Computed properties of Ca3Cd2Se4Te (Cm)

Ca3Cd2Se4Te was derived from Ca5Se4Te (I4/m) by replacing 40% of the Ca by Cd in an ordered pattern.

Method
We optimised the atoms and lattice with plane-wave r2SCAN in our DFT code, keeping the symmetry. We then ran G0W0@r2SCAN (VASP) on the result. For comparison we relaxed it with PBEsol (our DFT code).

Computing times, on virtual CPUs of a shared AMD EPYC server
Method | k-points | One run
r2SCAN (our DFT code) | 6×6×6 | 2.6 min on 2 CPUs
PBEsol (our DFT code) | 6×6×6 | 2.9 min on 1 CPU
r2SCAN+D3(BJ) (VASP) | 6×6×6 | not given
HSE06 (VASP) | 3×3×3 | not given
G0W0@r2SCAN (VASP) | 2×2×2 | not given
evGW@r2SCAN (VASP) | 2×2×2 | not given
One run is the wall time to compute the 10-atom cell from scratch, at fixed geometry with those k-points, plus any analysis of its bands, orbitals and charges, which differs between methods.

The G0W0@r2SCAN gap is rough, as its basis and k-mesh aren't fully converged. Spin-orbit coupling is left out of the properties listed below, though the crystal holds Te.

Structure
The crystal is monoclinic (Cm). Its primitive cell in extended XYZ format, in Å:
10
Lattice="4.5847 4.7938 -2.9456 -4.5847 -4.7938 -2.9456 -4.6729 4.8823 2.9456" pbc="T T T"
Cd -0.084 0.259 0
Cd -1.814 6.046 0
Ca -3.711 1.811 0
Ca -1.056 2.992 -2.946
Ca -2.818 -1.048 -2.946
Se -6.545 0.997 0
Se 1.882 3.817 -2.946
Se -0.982 2.862 0
Se -3.746 1.792 -2.946
Te -4.49 4.883 0

Stability
At 0 K, r2SCAN finds no imaginary vibration at the zone centre.

Properties
Property | Method and value
Band gap (eV) | r2SCAN gives 1.70, G0W0@r2SCAN gives 2.25, PBEsol gives 1.29
Formation energy (eV/atom) | r2SCAN gives −1.559, PBEsol gives −1.324
Volume per atom (Å³) | r2SCAN gives 26.38, PBEsol gives 25.52
Harmonic-mean electron mass (m_e) | r2SCAN gives 0.513

In r2SCAN the gap is indirect; the valence edge is mainly Se p and Te p. evGW@r2SCAN tends to overestimate gaps. The self-consistent evGW@r2SCAN in the program VASP gives a band gap of 2.48 eV.